Relaxed structures: Ca2Ni

In Ca2Ni, a fraction x of the Ca atoms was replaced by Sr. Every composition used one cell of 12 atoms with 8 of these sites, and the atoms and the lattice relaxed.

Ca2Ni (P-1), relaxed in r2SCAN:
{"group": "P-1", "cell": {"a": 3.969, "b": 6.01, "c": 7.697, "alpha": 79.26, "beta": 75.15, "gamma": 90.0}, "sites": [["Ca", "2i", 0.0907, 0.2939, 0.8208], ["Ca", "2i", 0.3365, 0.1796, 0.3262], ["Ni", "2i", 0.2629, 0.6007, 0.474]]}

Ca2Ni (P-1), relaxed in PBEsol:
{"group": "P-1", "cell": {"a": 3.935, "b": 5.888, "c": 7.563, "alpha": 79.22, "beta": 75.0, "gamma": 89.99}, "sites": [["Ca", "2i", 0.0907, 0.295, 0.8205], ["Ca", "2i", 0.3364, 0.1768, 0.3266], ["Ni", "2i", 0.2641, 0.6092, 0.4716]]}

SrCa7Ni4 (P1), relaxed in PBEsol:
12
Lattice="-1.1503 -3.9572 5.8103 1.1408 -3.959 -5.8135 7.4146 1.9878 0.0272" pbc="T T T"
Sr 2.05 -3.948 -4.127
Ni 4.217 -1.968 -3.505
Ni 4.378 -3.956 -2.266
Ca 6.386 -1.981 -1.654
Ca 2.662 -5.927 -1.027
Ca 2.658 -1.978 -1.024
Ca 4.749 -3.955 1.048
Ca 4.763 0.005 1.042
Ca 1.026 -3.953 1.733
Ni 3.063 -1.98 2.291
Ni 3.219 -3.953 3.564
Ca 5.261 -1.976 4.069

Sr5Ca3Ni4 (P1), relaxed in PBEsol:
12
Lattice="-1.1714 -4.0436 6.0651 1.1593 -4.0462 -6.0693 7.7263 2.0336 0.0652" pbc="T T T"
Sr 2.216 -4.027 -4.298
Ni 4.363 -2.016 -3.549
Ni 4.484 -4.041 -2.349
Sr 6.698 -2.032 -1.733
Ca 2.81 -6.05 -1.141
Ca 2.816 -2.027 -1.121
Sr 4.94 0.007 1.105
Ca 4.827 -4.043 1.151
Sr 1.057 -4.041 1.775
Ni 3.203 -2.017 2.509
Ni 3.339 -4.038 3.688
Sr 5.533 -2.013 4.329

Sr7CaNi4 (P1), relaxed in PBEsol:
12
Lattice="-1.2016 -4.0932 6.3418 1.1973 -4.0938 -6.343 7.7473 2.0509 0.0257" pbc="T T T"
Sr 2.271 -4.073 -4.502
Ni 4.417 -2.044 -3.638
Ni 4.525 -4.106 -2.556
Sr 6.717 -2.056 -1.831
Ca 2.818 -6.136 -1.309
Sr 2.722 -2.046 -1.204
Sr 4.948 -4.11 1.208
Sr 4.953 0.02 1.195
Sr 1.071 -4.106 1.845
Ni 3.192 -2.045 2.656
Ni 3.32 -4.077 3.793
Sr 5.505 -2.037 4.491

Sr2Ni (P-1), relaxed in r2SCAN:
{"group": "P-1", "cell": {"a": 4.169, "b": 6.954, "c": 8.199, "alpha": 79.4, "beta": 75.28, "gamma": 90.0}, "sites": [["Ni", "2i", 0.2582, 0.5662, 0.4836], ["Sr", "2i", 0.0921, 0.2841, 0.8157], ["Sr", "2i", 0.3391, 0.2122, 0.3217]]}

Sr2Ni (P-1), relaxed in PBEsol:
{"group": "P-1", "cell": {"a": 4.12, "b": 6.586, "c": 8.036, "alpha": 100.21, "beta": 104.84, "gamma": 90.0}, "sites": [["Ni", "2i", 0.2601, 0.582, 0.5202], ["Sr", "2i", 0.0916, 0.2913, 0.1828], ["Sr", "2i", 0.3375, 0.1968, 0.6751]]}
